Relaxed structures from a DFT study of interstitial O in Ta3N5 (Cmcm)

They can include metastable forms and reference structures, such as a clean host or a free molecule. Learned potentials proposed many of the starting structures, and made any amorphous part.

A periodic cell (N50OTa30, charge -2), relaxed in r2SCAN:
81
Lattice="0 -10.2616 0 0 0 10.2984 -9.6807 -5.1308 0" pbc="T T T"
Ta -7.784 -11.632 0.624
Ta -3.85 -11.627 0.633
Ta -5.814 -6.442 0.605
Ta -9.658 -6.562 0.666
Ta -1.971 -6.548 0.656
N -5.819 -12.156 0.752
N -7.711 -7.142 0.781
N -3.916 -7.144 0.771
N -0.037 -7.139 0.763
N -1.92 -2.011 0.753
N -9.677 -14.949 1.23
N -7.951 -9.794 1.169
N -3.678 -9.789 1.168
N -1.955 -4.683 1.231
N -5.822 -4.568 1.208
Ta -5.833 -13.309 2.571
N -7.774 -12.678 2.572
O -5.814 -9.346 2.573
Ta -7.47 -8.311 2.572
Ta -4.137 -8.296 2.572
Ta -0.071 -8.27 2.571
N -9.675 -7.605 2.572
N -1.981 -7.623 2.572
N -5.802 -6.992 2.574
Ta -1.91 -3.132 2.574
N -3.868 -2.402 2.571
N -9.677 -14.948 3.917
N -1.951 -4.683 3.918
N -5.821 -4.568 3.937
N -7.952 -9.798 3.977
N -3.671 -9.789 3.979
N -5.819 -12.157 4.387
N -7.713 -7.144 4.364
N -3.916 -7.143 4.374
N -0.038 -7.141 4.38
N -1.921 -2.011 4.39
Ta -7.784 -11.636 4.526
Ta -3.856 -11.628 4.516
Ta -9.659 -6.559 4.482
Ta -1.972 -6.548 4.497
Ta -5.815 -6.442 4.541
Ta -7.758 -8.921 5.768
Ta -3.871 -8.919 5.774
Ta -0.012 -8.934 5.753
Ta -1.936 -3.792 5.757
Ta -5.812 -3.737 5.77
N -7.76 -13.428 5.901
N -5.811 -8.281 5.918
N -1.934 -8.315 5.919
N -3.863 -3.165 5.899
N -0.003 -3.18 5.914
N -7.731 -10.76 6.392
N -3.911 -10.762 6.388
N -9.677 -5.647 6.359
N -5.811 -5.56 6.411
N -1.948 -5.644 6.36
N -5.808 -12.934 7.723
Ta -7.745 -12.297 7.721
Ta -3.857 -12.295 7.723
N 0 -7.857 7.722
N -7.746 -7.815 7.723
N -3.866 -7.816 7.721
Ta -9.667 -7.162 7.725
Ta -1.922 -7.165 7.725
Ta -5.797 -7.142 7.723
N -1.932 -2.729 7.723
N -5.805 -5.561 9.03
N -7.734 -10.76 9.053
N -3.892 -10.763 9.053
N -9.672 -5.646 9.083
N -1.941 -5.644 9.085
N -7.761 -13.428 9.545
N -5.811 -8.282 9.528
N -1.935 -8.316 9.528
N -3.865 -3.166 9.545
N -0.004 -3.18 9.534
Ta -7.758 -8.922 9.673
Ta -3.873 -8.92 9.669
Ta -0.014 -8.932 9.69
Ta -1.94 -3.792 9.686
Ta -5.816 -3.735 9.673

A periodic cell (N50OTa30), relaxed in r2SCAN:
81
Lattice="0 -10.2616 0 0 0 10.2984 -9.6807 -5.1308 0" pbc="T T T"
Ta -3.883 -11.673 0.61
Ta -7.765 -11.637 0.608
Ta -5.83 -6.511 0.604
Ta -1.967 -6.515 0.607
Ta -0.015 -1.372 0.596
N -5.849 -12.264 0.744
N -0.028 -7.102 0.741
N -1.93 -2.009 0.745
N -3.905 -7.164 0.755
N -7.766 -7.105 0.753
N -7.77 -9.782 1.211
O -4.716 -9.773 1.201
N -3.208 -9.788 1.194
N -0.035 -9.782 1.212
N -5.836 -4.66 1.22
N -1.97 -4.664 1.221
N -3.899 -2.421 2.547
N -7.778 -12.701 2.562
Ta -3.888 -8.272 2.607
Ta -7.767 -8.245 2.565
Ta -0.039 -8.245 2.558
N -5.841 -7.526 2.585
N -1.952 -7.531 2.574
Ta -5.855 -3.116 2.55
Ta -1.955 -3.116 2.555
N -0.019 -2.439 2.572
N -7.755 -9.78 3.914
N -3.922 -9.798 3.905
N -0.021 -9.779 3.913
N -5.829 -4.649 3.913
N -1.952 -4.646 3.915
N -3.887 -7.125 4.346
N -5.833 -12.234 4.366
N -7.773 -7.099 4.387
N -0.018 -7.1 4.381
N -1.964 -1.972 4.369
Ta -3.898 -11.655 4.527
Ta -7.761 -11.63 4.525
Ta -5.839 -6.506 4.499
Ta -1.944 -6.496 4.511
Ta -0.028 -1.37 4.516
Ta -7.764 -8.891 5.758
Ta -3.89 -8.901 5.758
Ta -0.017 -8.894 5.753
Ta -5.825 -3.777 5.752
Ta -1.959 -3.769 5.76
N -7.756 -13.428 5.902
N -5.818 -8.291 5.896
N -1.957 -8.294 5.897
N -3.892 -3.155 5.9
N -0.022 -3.168 5.899
N -3.874 -10.75 6.363
N -7.762 -10.746 6.363
N -5.81 -5.615 6.36
N -1.971 -5.616 6.362
N -0.035 -0.484 6.361
N -5.812 -12.97 7.723
Ta -7.743 -12.285 7.715
Ta -3.888 -12.267 7.723
N -3.884 -7.886 7.738
N -7.765 -7.817 7.695
N -0.008 -7.82 7.702
Ta -5.824 -7.155 7.708
Ta -1.936 -7.159 7.711
N -1.962 -2.704 7.72
Ta -0.016 -2.02 7.707
N -7.741 -10.749 9.061
N -3.97 -10.747 9.074
N -5.799 -5.612 9.059
N -1.968 -5.618 9.06
N -0.021 -0.486 9.058
N -7.767 -13.435 9.519
N -5.849 -8.261 9.493
N -1.939 -8.275 9.498
N -0.013 -3.173 9.517
N -3.884 -3.115 9.585
Ta -7.759 -8.896 9.666
Ta -3.9 -8.889 9.659
Ta -0.034 -8.893 9.668
Ta -5.843 -3.764 9.676
Ta -1.945 -3.77 9.675

A periodic cell (N50OTa30, charge -1, atomic moments summing to 0.8 μB), relaxed in r2SCAN:
81
Lattice="0 -10.2616 0 0 0 10.2984 -9.6807 -5.1308 0" pbc="T T T"
Ta -7.725 -11.603 0.617
Ta -3.857 -11.616 0.627
N -7.692 -7.172 0.634
Ta -5.798 -6.509 0.589
Ta -1.926 -6.507 0.589
N -9.672 -12.176 0.75
N -5.796 -12.234 0.749
N -3.863 -7.115 0.734
Ta -9.64 -6.477 0.701
N -1.903 -1.949 0.82
N -7.653 -9.77 1.22
N -3.87 -9.767 1.226
N -0.197 -9.684 1.173
N -5.824 -4.657 1.218
N -2.063 -4.666 1.199
N -7.755 -12.719 2.57
Ta -7.721 -8.198 2.57
Ta -3.876 -8.214 2.57
Ta -0.045 -8.216 2.57
N -5.772 -7.502 2.572
N -1.948 -7.503 2.57
O -8.803 -6.263 2.57
Ta -2.055 -3.202 2.567
Ta -5.849 -3.126 2.57
N -0.047 -3.019 2.581
N -3.921 -2.408 2.57
N -7.642 -9.771 3.921
N -3.871 -9.767 3.918
N -5.815 -4.658 3.924
N -2.047 -4.665 3.946
N -0.195 -9.684 3.969
N -1.907 -1.948 4.323
N -9.672 -12.176 4.39
N -5.797 -12.238 4.391
N -3.863 -7.116 4.405
Ta -9.642 -6.481 4.435
Ta -7.728 -11.603 4.527
Ta -3.858 -11.615 4.519
N -7.692 -7.174 4.507
Ta -5.798 -6.507 4.556
Ta -1.926 -6.506 4.557
Ta -9.669 -14.026 5.775
Ta -7.731 -8.882 5.78
Ta -3.852 -8.887 5.766
Ta -5.799 -3.755 5.759
Ta -1.92 -3.744 5.76
N -7.727 -13.44 5.905
N -9.674 -8.278 5.888
N -1.922 -8.267 5.929
N -3.851 -3.139 5.906
N -5.772 -8.315 5.95
N -9.584 -5.624 6.337
N -7.744 -10.762 6.369
N -3.832 -10.742 6.367
N -5.772 -5.606 6.381
N -1.903 -5.585 6.384
N -5.785 -12.958 7.721
N -9.661 -12.937 7.72
Ta -7.716 -12.281 7.721
Ta -3.837 -12.276 7.723
N -7.733 -7.842 7.721
N -3.841 -7.801 7.722
Ta -5.758 -7.152 7.722
Ta -9.638 -7.128 7.718
Ta -1.894 -7.125 7.723
N -1.911 -2.683 7.723
N -7.738 -10.762 9.069
N -3.833 -10.742 9.073
N -9.588 -5.622 9.101
N -5.765 -5.605 9.059
N -1.888 -5.583 9.056
N -7.729 -13.438 9.539
N -5.774 -8.315 9.495
N -1.924 -8.266 9.516
N -3.852 -3.14 9.539
N -9.674 -8.277 9.556
Ta -9.67 -14.023 9.665
Ta -7.734 -8.882 9.658
Ta -3.854 -8.886 9.671
Ta -5.8 -3.754 9.678
Ta -1.919 -3.743 9.678

A periodic cell (N100OTa60, charge -2), relaxed in r2SCAN:
161
Lattice="5.8084 -5.1308 10.2984 5.8084 -5.1308 -10.2984 13.553 5.1308 0" pbc="T T T"
Ta 15.495 -1.361 -9.669
N 13.555 -1.952 -9.534
N 5.83 -4.644 -9.066
Ta 9.68 -3.059 -7.724
Ta 13.555 -3.09 -7.724
N 11.619 -2.386 -7.724
N 15.493 -2.415 -7.724
N 5.831 -4.644 -6.382
N 13.53 -4.638 -6.383
N 15.489 0.491 -6.38
N 9.681 -4.552 -6.346
N 13.554 -1.952 -5.915
N 17.437 -1.951 -5.91
N 21.338 -1.997 -5.929
N 9.681 -1.889 -5.906
Ta 9.679 -6.425 -5.754
Ta 15.494 -1.361 -5.779
Ta 19.396 -1.391 -5.817
Ta 7.74 -1.339 -5.762
Ta 11.618 -1.327 -5.77
Ta 5.817 -3.768 -4.539
Ta 13.546 -3.757 -4.544
Ta 9.681 -3.721 -4.508
Ta 17.428 -3.744 -4.538
Ta 15.495 1.381 -4.532
N 3.881 -3.157 -4.388
N 15.486 -3.157 -4.399
N 7.742 -3.13 -4.388
N 11.621 -3.12 -4.389
N 19.36 -3.138 -4.388
N 13.557 1.988 -4.391
N 13.517 -5.601 -3.941
N 9.686 -5.547 -3.872
N 7.733 -0.452 -3.921
N 15.485 -0.476 -3.933
N 19.397 -0.481 -3.942
N 11.631 -0.446 -3.923
N 11.618 -7.808 -2.563
Ta 9.686 -7.131 -2.577
Ta 13.545 -7.117 -2.581
N 5.809 -2.677 -2.586
N 13.552 -2.684 -2.575
N 17.424 -2.693 -2.579
N 21.297 -2.679 -2.561
N 9.68 -2.644 -2.565
Ta 3.878 -2 -2.573
Ta 7.736 -1.986 -2.568
Ta 11.621 -1.987 -2.576
Ta 15.495 -2.009 -2.578
Ta 19.365 -2.002 -2.581
N 11.616 2.438 -2.57
N 15.488 2.451 -2.589
Ta 13.557 3.129 -2.568
N 3.878 -0.417 -1.278
N 9.677 -5.596 -1.211
N 13.542 -5.583 -1.229
N 17.44 -5.577 -1.226
N 21.294 -5.607 -1.216
N 7.708 -0.47 -1.209
N 11.622 -0.461 -1.223
N 15.534 -0.476 -1.249
N 19.31 -0.472 -1.248
N 9.689 -8.288 -0.762
N 13.551 -8.261 -0.762
N 3.872 -3.129 -0.77
N 7.744 -3.133 -0.77
N 11.606 -3.138 -0.764
N 15.485 -3.144 -0.759
N 19.365 -3.143 -0.758
N 9.677 1.974 -0.75
N 13.552 1.993 -0.761
Ta 11.625 -8.899 -0.611
Ta 5.815 -3.758 -0.627
Ta 21.302 -3.75 -0.618
Ta 9.673 -3.741 -0.612
Ta 13.545 -3.733 -0.619
Ta 17.43 -3.727 -0.611
Ta 7.737 1.374 -0.607
Ta 11.619 1.387 -0.612
Ta 15.481 1.37 -0.626
Ta 9.685 -6.483 0.621
Ta 13.55 -6.47 0.613
Ta 17.428 -6.458 0.621
Ta 11.601 -1.351 0.626
Ta 3.871 -1.295 0.604
Ta 15.465 -1.341 0.616
Ta 19.383 -1.339 0.616
Ta 7.704 -1.382 0.662
Ta 13.589 3.74 0.667
N 11.614 -7.088 0.765
N 15.49 -7.019 0.756
N 5.768 -1.994 0.776
N 13.534 -1.967 0.751
N 21.311 -1.977 0.753
N 9.662 -1.946 0.76
N 17.425 -1.918 0.765
N 15.53 3.134 0.779
N 11.629 3.18 0.761
N 6.02 -4.638 1.165
N 9.672 -4.629 1.227
N 13.528 -4.623 1.228
N 17.433 -4.605 1.231
N 21.298 -4.639 1.231
N 7.721 0.493 1.233
N 11.617 0.498 1.227
N 15.281 0.491 1.164
N 3.873 0.578 1.197
Ta 11.621 -8.233 2.574
N 9.684 -7.557 2.575
N 13.553 -7.528 2.574
Ta 5.54 -3.156 2.574
Ta 9.625 -3.088 2.574
Ta 13.528 -3.085 2.574
Ta 21.299 -3.1 2.574
Ta 17.42 -3.049 2.574
N 7.72 -2.426 2.574
N 11.601 -2.393 2.574
N 15.473 -2.398 2.574
N 19.371 -2.395 2.574
N 3.876 -1.852 2.575
O 17.426 0.912 2.575
Ta 11.663 2.04 2.574
Ta 15.768 1.966 2.574
N 13.569 2.705 2.575
N 9.673 -4.629 3.921
N 13.529 -4.623 3.921
N 17.433 -4.605 3.918
N 11.618 0.498 3.921
N 6.021 -4.638 3.984
N 15.28 0.49 3.985
N 11.614 -7.087 4.383
N 5.768 -1.994 4.373
N 13.534 -1.967 4.397
N 21.31 -1.977 4.395
N 9.662 -1.946 4.389
N 17.424 -1.918 4.383
Ta 9.684 -6.482 4.529
Ta 7.704 -1.382 4.487
Ta 11.601 -1.351 4.523
Ta 15.465 -1.341 4.534
Ta 19.382 -1.339 4.534
Ta 5.816 -3.757 5.775
Ta 9.674 -3.74 5.76
Ta 13.546 -3.732 5.767
Ta 17.431 -3.727 5.759
Ta 15.482 1.371 5.774
N 3.872 -3.128 5.919
N 7.745 -3.132 5.919
N 11.606 -3.137 5.913
N 15.485 -3.144 5.908
N 9.676 -5.596 6.36
N 11.622 -0.461 6.372
N 15.535 -0.475 6.398
N 19.309 -0.472 6.396
N 13.553 -2.684 7.724
N 9.68 -2.644 7.714
Ta 11.621 -1.987 7.725
Ta 15.495 -2.009 7.728
N 19.398 -0.482 9.091
N 11.62 -3.12 9.539
Ta 9.681 -3.721 9.656

A periodic cell (N100OTa60), relaxed in r2SCAN:
161
Lattice="5.8084 -5.1308 10.2984 5.8084 -5.1308 -10.2984 13.553 5.1308 0" pbc="T T T"
Ta 15.487 -1.376 -9.682
N 13.553 -1.975 -9.539
N 5.809 -4.652 -9.074
Ta 9.678 -3.115 -7.728
Ta 13.548 -3.116 -7.728
N 11.615 -2.435 -7.725
N 15.488 -2.435 -7.724
N 5.805 -4.654 -6.371
N 9.673 -4.648 -6.376
N 13.557 -4.647 -6.375
N 15.49 0.48 -6.376
N 9.679 -1.971 -5.912
N 13.553 -1.972 -5.912
N 17.423 -1.974 -5.91
N 21.291 -1.97 -5.9
Ta 9.667 -6.501 -5.78
Ta 7.744 -1.368 -5.768
Ta 11.615 -1.373 -5.771
Ta 15.486 -1.372 -5.767
Ta 19.356 -1.374 -5.766
Ta 5.811 -3.765 -4.535
Ta 9.685 -3.763 -4.531
Ta 13.556 -3.764 -4.531
Ta 17.429 -3.766 -4.53
Ta 15.491 1.365 -4.533
N 3.876 -3.161 -4.389
N 7.743 -3.163 -4.388
N 11.621 -3.165 -4.391
N 15.494 -3.162 -4.386
N 19.36 -3.16 -4.382
N 13.551 1.971 -4.397
N 9.689 -5.612 -3.923
N 13.553 -5.614 -3.923
N 7.744 -0.483 -3.927
N 11.62 -0.485 -3.926
N 15.489 -0.484 -3.923
N 19.368 -0.483 -3.919
N 11.617 -7.841 -2.585
Ta 13.557 -7.15 -2.579
Ta 9.683 -7.15 -2.579
N 9.689 -2.697 -2.586
N 13.557 -2.701 -2.575
N 17.433 -2.713 -2.565
N 21.292 -2.702 -2.567
Ta 3.865 -2.025 -2.576
Ta 7.755 -2.026 -2.576
Ta 11.623 -2.018 -2.577
Ta 15.495 -2.022 -2.573
Ta 19.358 -2.002 -2.572
N 11.617 2.426 -2.577
N 15.483 2.431 -2.589
Ta 13.553 3.11 -2.574
N 5.811 -2.743 -2.543
N 9.681 -5.615 -1.226
N 13.547 -5.617 -1.228
N 17.445 -5.616 -1.226
N 21.292 -5.618 -1.225
N 3.877 -0.481 -1.23
N 7.736 -0.485 -1.229
N 11.622 -0.484 -1.228
N 15.5 -0.486 -1.225
N 19.292 -0.481 -1.214
N 9.689 -8.302 -0.771
N 13.553 -8.294 -0.765
N 11.614 -3.158 -0.763
N 15.484 -3.172 -0.765
N 3.847 -3.126 -0.792
N 7.764 -3.135 -0.79
N 9.68 1.96 -0.763
N 13.554 1.971 -0.765
N 19.367 -3.114 -0.706
Ta 11.622 -8.9 -0.619
Ta 5.805 -3.753 -0.624
Ta 9.675 -3.758 -0.622
Ta 13.546 -3.766 -0.619
Ta 17.413 -3.76 -0.609
Ta 21.314 -3.762 -0.613
Ta 7.742 1.359 -0.62
Ta 11.617 1.366 -0.62
Ta 15.494 1.369 -0.619
Ta 9.684 -6.502 0.613
Ta 13.553 -6.503 0.616
Ta 17.425 -6.506 0.614
Ta 3.869 -1.379 0.62
Ta 7.738 -1.38 0.619
Ta 11.615 -1.37 0.616
Ta 15.488 -1.371 0.618
Ta 19.371 -1.411 0.612
Ta 13.552 3.757 0.618
N 11.618 -7.107 0.761
N 15.488 -7.1 0.759
N 5.8 -2.03 0.763
N 9.677 -1.967 0.758
N 13.551 -1.974 0.759
N 17.403 -2.013 0.754
N 21.326 -2.014 0.752
N 11.617 3.157 0.759
N 15.488 3.16 0.762
N 6.5 -4.656 1.209
N 13.543 -4.651 1.224
N 17.416 -4.661 1.232
N 21.3 -4.661 1.23
N 9.67 -4.649 1.22
N 3.878 0.48 1.221
N 7.726 0.477 1.224
N 11.619 0.481 1.225
N 15.488 0.483 1.223
O 18.538 0.489 1.212
Ta 11.615 -8.248 2.573
N 9.683 -7.569 2.578
N 13.551 -7.564 2.574
Ta 5.816 -3.133 2.619
Ta 9.672 -3.11 2.57
Ta 13.543 -3.115 2.572
Ta 17.408 -3.116 2.566
Ta 21.305 -3.117 2.57
N 3.858 -2.389 2.594
N 7.757 -2.385 2.589
N 11.611 -2.428 2.572
N 15.481 -2.437 2.577
N 19.359 -2.418 2.556
Ta 11.613 2.017 2.574
Ta 15.492 2.019 2.576
N 13.553 2.704 2.576
N 5.776 -4.662 3.912
N 17.421 -4.652 3.923
N 9.676 -4.646 3.918
N 13.547 -4.649 3.92
N 11.619 0.482 3.923
N 15.49 0.484 3.925
N 11.617 -7.105 4.387
N 5.81 -1.987 4.36
N 9.684 -1.969 4.393
N 13.551 -1.97 4.385
N 17.421 -1.974 4.381
N 21.297 -1.972 4.383
Ta 9.681 -6.497 4.528
Ta 7.756 -1.367 4.523
Ta 11.618 -1.368 4.531
Ta 15.486 -1.369 4.531
Ta 19.356 -1.387 4.534
Ta 5.806 -3.767 5.773
Ta 9.683 -3.763 5.765
Ta 13.553 -3.765 5.765
Ta 17.422 -3.767 5.763
Ta 15.486 1.365 5.771
N 3.87 -3.162 5.908
N 7.742 -3.163 5.903
N 11.618 -3.162 5.909
N 15.488 -3.162 5.907
N 9.689 -5.613 6.369
N 11.62 -0.485 6.374
N 15.487 -0.486 6.375
N 19.367 -0.487 6.367
N 9.681 -2.698 7.719
N 13.555 -2.703 7.722
Ta 11.622 -2.02 7.724
Ta 15.491 -2.023 7.726
N 19.364 -0.487 9.069
N 11.616 -3.166 9.533
Ta 9.682 -3.768 9.678

A periodic cell (N100OTa60, charge -1, atomic moments summing to 0.8 μB), relaxed in r2SCAN:
161
Lattice="5.8084 -5.1308 10.2984 5.8084 -5.1308 -10.2984 13.553 5.1308 0" pbc="T T T"
Ta 15.49 -1.36 -9.672
N 13.545 -1.963 -9.542
N 5.585 -4.557 -9.117
Ta 9.647 -3.127 -7.724
Ta 13.514 -3.114 -7.725
N 11.595 -2.436 -7.724
N 15.429 -2.407 -7.724
O 20.225 -1.143 -7.726
N 9.653 -4.661 -6.372
N 13.541 -4.648 -6.376
N 15.478 0.492 -6.379
N 5.586 -4.558 -6.332
N 17.44 -1.961 -5.972
N 9.67 -1.974 -5.919
N 13.543 -1.964 -5.907
Ta 19.378 -1.354 -5.868
N 21.335 -2.05 -5.79
Ta 7.729 -1.369 -5.773
Ta 11.606 -1.37 -5.771
Ta 15.489 -1.36 -5.775
Ta 9.674 -6.515 -5.746
Ta 5.795 -3.765 -4.522
Ta 9.672 -3.764 -4.538
Ta 13.554 -3.756 -4.535
Ta 17.426 -3.766 -4.532
Ta 15.482 1.372 -4.53
N 7.738 -3.156 -4.398
N 11.612 -3.164 -4.396
N 19.348 -3.159 -4.415
N 3.857 -3.148 -4.372
N 15.49 -3.149 -4.404
N 13.549 1.97 -4.375
N 19.455 -0.502 -3.979
N 9.685 -5.609 -3.915
N 13.557 -5.607 -3.922
N 7.746 -0.48 -3.929
N 11.612 -0.486 -3.928
N 15.499 -0.483 -3.931
N 11.621 -7.808 -2.574
Ta 9.685 -7.15 -2.574
Ta 13.559 -7.141 -2.565
N 5.813 -2.678 -2.576
N 9.682 -2.695 -2.582
N 13.554 -2.709 -2.58
N 17.425 -2.703 -2.585
N 21.289 -2.707 -2.583
Ta 3.877 -2.019 -2.576
Ta 7.751 -2.011 -2.585
Ta 11.623 -2.02 -2.585
Ta 15.493 -2.022 -2.575
Ta 19.369 -2.014 -2.61
N 11.617 2.427 -2.564
N 15.481 2.424 -2.567
Ta 13.561 3.117 -2.54
N 9.663 -5.602 -1.233
N 13.556 -5.61 -1.222
N 17.422 -5.617 -1.221
N 21.31 -5.613 -1.218
N 3.877 -0.478 -1.235
N 7.75 -0.476 -1.229
N 11.649 -0.482 -1.239
N 15.471 -0.506 -1.231
N 19.354 -0.483 -1.248
N 9.665 -8.278 -0.778
N 13.546 -8.287 -0.752
N 3.889 -3.18 -0.797
N 7.744 -3.154 -0.774
N 11.614 -3.16 -0.766
N 15.49 -3.176 -0.769
N 19.357 -3.161 -0.774
N 9.682 1.982 -0.745
N 13.539 1.973 -0.735
Ta 11.602 -8.894 -0.629
Ta 5.81 -3.765 -0.628
Ta 9.672 -3.756 -0.625
Ta 13.56 -3.76 -0.615
Ta 17.426 -3.762 -0.62
Ta 21.289 -3.759 -0.621
Ta 7.745 1.375 -0.616
Ta 11.617 1.365 -0.619
Ta 15.491 1.372 -0.63
Ta 9.667 -6.486 0.608
Ta 13.539 -6.5 0.624
Ta 17.415 -6.501 0.622
Ta 3.865 -1.384 0.597
Ta 7.737 -1.367 0.61
Ta 11.607 -1.395 0.599
Ta 19.352 -1.365 0.602
Ta 15.495 -1.348 0.618
N 15.526 3.08 0.64
N 11.6 -7.059 0.746
N 5.812 -1.979 0.747
Ta 13.571 3.779 0.713
N 15.479 -7.105 0.769
N 9.67 -1.979 0.753
N 13.553 -1.964 0.762
N 17.424 -1.98 0.754
N 21.281 -1.969 0.751
N 11.634 3.169 0.824
N 5.803 -4.647 1.22
N 9.662 -4.639 1.223
N 13.554 -4.644 1.227
N 17.422 -4.649 1.227
N 21.286 -4.639 1.229
N 11.483 0.446 1.202
N 3.843 0.47 1.222
N 7.731 0.483 1.225
N 15.567 0.483 1.223
Ta 11.548 -8.225 2.574
N 13.522 -7.587 2.574
N 9.647 -7.504 2.574
Ta 5.805 -3.103 2.574
Ta 9.67 -3.111 2.574
Ta 13.551 -3.106 2.574
Ta 17.416 -3.112 2.574
Ta 21.274 -3.098 2.574
N 3.897 -2.378 2.574
N 7.738 -2.418 2.574
N 11.609 -2.435 2.574
N 15.489 -2.433 2.574
N 19.352 -2.417 2.574
Ta 11.491 1.916 2.574
N 13.49 2.095 2.582
Ta 15.501 2.061 2.574
N 5.804 -4.647 3.929
N 9.663 -4.64 3.925
N 13.554 -4.644 3.922
N 17.423 -4.649 3.922
N 11.487 0.446 3.946
N 15.569 0.483 3.925
N 11.6 -7.059 4.401
N 5.812 -1.979 4.401
N 9.67 -1.979 4.395
N 13.552 -1.965 4.386
N 17.423 -1.98 4.395
N 21.281 -1.969 4.397
Ta 9.667 -6.487 4.541
Ta 7.736 -1.367 4.539
Ta 19.352 -1.365 4.547
Ta 15.494 -1.348 4.532
Ta 11.606 -1.395 4.55
Ta 5.811 -3.764 5.776
Ta 9.673 -3.756 5.773
Ta 13.561 -3.761 5.763
Ta 17.427 -3.762 5.767
Ta 15.492 1.372 5.778
N 3.89 -3.18 5.946
N 7.745 -3.155 5.923
N 11.615 -3.161 5.915
N 15.491 -3.177 5.918
N 9.663 -5.602 6.381
N 11.647 -0.482 6.388
N 15.47 -0.506 6.38
N 19.353 -0.483 6.396
N 9.682 -2.695 7.731
N 13.554 -2.708 7.729
Ta 11.622 -2.02 7.734
Ta 15.492 -2.021 7.724
N 19.456 -0.501 9.127
N 11.611 -3.164 9.545
Ta 9.671 -3.764 9.686

A periodic cell (N50OTa30, charge -2), relaxed in r2SCAN:
81
Lattice="0 -10.2616 0 0 0 10.2984 -9.6807 -5.1308 0" pbc="T T T"
Ta -7.741 -11.669 0.618
Ta -3.844 -11.648 0.62
Ta -9.652 -6.482 0.629
Ta -5.794 -6.508 0.629
N -9.66 -12.227 0.747
Ta -1.9 -6.514 0.651
N -5.797 -12.264 0.767
N -7.727 -7.127 0.792
N -3.878 -7.082 0.814
N -1.918 -1.948 0.764
N -7.76 -9.817 1.247
N -3.887 -9.795 1.243
N -0.072 -9.758 1.168
N -5.812 -4.659 1.232
N -1.918 -4.627 1.236
N -7.743 -12.725 2.581
Ta -7.762 -8.274 2.584
Ta -0.014 -8.294 2.582
Ta -3.895 -8.244 2.581
N -9.666 -7.578 2.585
N -5.812 -7.606 2.583
N -1.915 -7.562 2.582
Ta -5.813 -3.121 2.579
Ta -1.927 -3.102 2.581
N -3.862 -2.438 2.584
N -7.758 -9.818 3.918
N -3.878 -9.795 3.922
N -5.814 -4.659 3.934
N -1.913 -4.627 3.932
N -0.072 -9.758 3.992
N -3.879 -7.083 4.348
N -5.8 -12.266 4.394
N -9.661 -12.231 4.418
N -7.725 -7.131 4.374
N -1.918 -1.946 4.401
Ta -3.85 -11.65 4.545
Ta -9.655 -6.476 4.531
Ta -5.795 -6.509 4.536
Ta -1.901 -6.515 4.516
Ta -7.743 -11.669 4.552
Ta -7.721 -8.904 5.743
Ta -3.858 -8.896 5.746
N -1.968 -8.218 5.777
Ta -5.809 -3.777 5.79
Ta -1.926 -3.807 5.78
N -9.658 -8.359 5.92
N -5.787 -8.284 5.897
N -3.853 -3.163 5.906
N -7.749 -13.454 5.965
Ta -0.055 -8.932 6.001
N -7.582 -10.737 6.356
N -3.859 -10.745 6.379
N -9.427 -5.726 6.353
N -5.787 -5.633 6.386
N -1.995 -5.636 6.38
N -5.732 -13.011 7.733
N -9.584 -12.497 7.727
Ta -3.818 -12.282 7.731
Ta -7.652 -12.211 7.737
O -1.125 -9.308 7.735
N -7.697 -7.912 7.733
N -3.876 -7.894 7.732
Ta -9.607 -7.214 7.73
Ta -5.777 -7.188 7.732
Ta -1.912 -7.238 7.733
N -1.903 -2.686 7.732
N -7.583 -10.734 9.104
N -3.846 -10.745 9.084
N -9.418 -5.722 9.111
N -5.788 -5.633 9.078
N -1.986 -5.634 9.085
N -7.75 -13.45 9.501
Ta -0.052 -8.932 9.468
N -9.66 -8.351 9.554
N -5.789 -8.284 9.569
N -3.854 -3.167 9.559
Ta -7.723 -8.901 9.72
Ta -3.86 -8.893 9.714
N -1.969 -8.218 9.688
Ta -5.809 -3.774 9.669
Ta -1.929 -3.805 9.684
